Relaxed structures: LaPtSb

In LaPtSb, every Pt atom was replaced by Cu, Ag or Ir. Each began in the structure of LaPtSb, and the atoms and the lattice relaxed within its symmetry.

LaPtSb (I41md), relaxed in PBEsol (our DFT code):
{"group": "I4_1md", "cell": {"a": 4.34, "c": 16.011}, "sites": [["La", "4a", 0, 0, 0.9998], ["Pt", "4a", 0, 0, 0.5767], ["Sb", "4a", 0, 0, 0.4141]]}

LaPtSb (I41md), relaxed in MS-PBEl (VASP):
{"group": "I4_1md", "cell": {"a": 4.39, "c": 15.929}, "sites": [["La", "4a", 0, 0, 0.9989], ["Pt", "4a", 0, 0, 0.5778], ["Sb", "4a", 0, 0, 0.4138]]}

LaCuSb (I41md), relaxed in PBEsol (our DFT code):
{"group": "I4_1md", "cell": {"a": 4.348, "c": 15.192}, "sites": [["Cu", "4a", 0, 0, 0.5797], ["La", "4a", 0, 0, 0.9972], ["Sb", "4a", 0, 0, 0.4136]]}

LaCuSb (I41md), relaxed in MS-PBEl (VASP):
{"group": "I4_1md", "cell": {"a": 4.385, "c": 15.273}, "sites": [["Cu", "4a", 0, 0, 0.5796], ["La", "4a", 0, 0, 0.9973], ["Sb", "4a", 0, 0, 0.4137]]}

LaAgSb (I41md), unstable to distortion according to a learned potential, relaxed in PBEsol (our DFT code):
{"group": "I4_1md", "cell": {"a": 4.449, "c": 16.123}, "sites": [["Ag", "4a", 0, 0, 0.5785], ["La", "4a", 0, 0, 0.997], ["Sb", "4a", 0, 0, 0.415]]}

LaAgSb (I41md), unstable to distortion according to a learned potential, relaxed in MS-PBEl (VASP):
{"group": "I4_1md", "cell": {"a": 4.499, "c": 16.169}, "sites": [["Ag", "4a", 0, 0, 0.5788], ["La", "4a", 0, 0, 0.9969], ["Sb", "4a", 0, 0, 0.4148]]}

LaIrSb (I41md), relaxed in PBEsol (our DFT code):
{"group": "I4_1md", "cell": {"a": 4.224, "c": 16.454}, "sites": [["Ir", "4a", 0, 0, 0.5708], ["La", "4a", 0, 0, 0.006], ["Sb", "4a", 0, 0, 0.4137]]}

LaIrSb (I41md), relaxed in MS-PBEl (VASP):
{"group": "I4_1md", "cell": {"a": 4.278, "c": 16.321}, "sites": [["Ir", "4a", 0, 0, 0.5724], ["La", "4a", 0, 0, 0.0044], ["Sb", "4a", 0, 0, 0.4137]]}

LaCuSb (I41md), held on the lattice of LaPtSb, relaxed in r2SCAN (our DFT code):
{"group": "I4_1md", "cell": {"a": 4.4, "c": 16.066}, "sites": [["Cu", "4a", 0, 0, 0.5781], ["La", "4a", 0, 0, 0.9982], ["Sb", "4a", 0, 0, 0.4142]]}

LaCuSb (I41md), held on the lattice of LaPtSb, relaxed in PBEsol (our DFT code):
{"group": "I4_1md", "cell": {"a": 4.34, "c": 16.011}, "sites": [["Cu", "4a", 0, 0, 0.5778], ["La", "4a", 0, 0, 0.9986], ["Sb", "4a", 0, 0, 0.4142]]}

LaCuSb (I41md), held on the lattice of LaPtSb, relaxed in MS-PBEl (VASP):
{"group": "I4_1md", "cell": {"a": 4.389, "c": 15.929}, "sites": [["Cu", "4a", 0, 0, 0.5785], ["La", "4a", 0, 0, 0.9979], ["Sb", "4a", 0, 0, 0.4141]]}
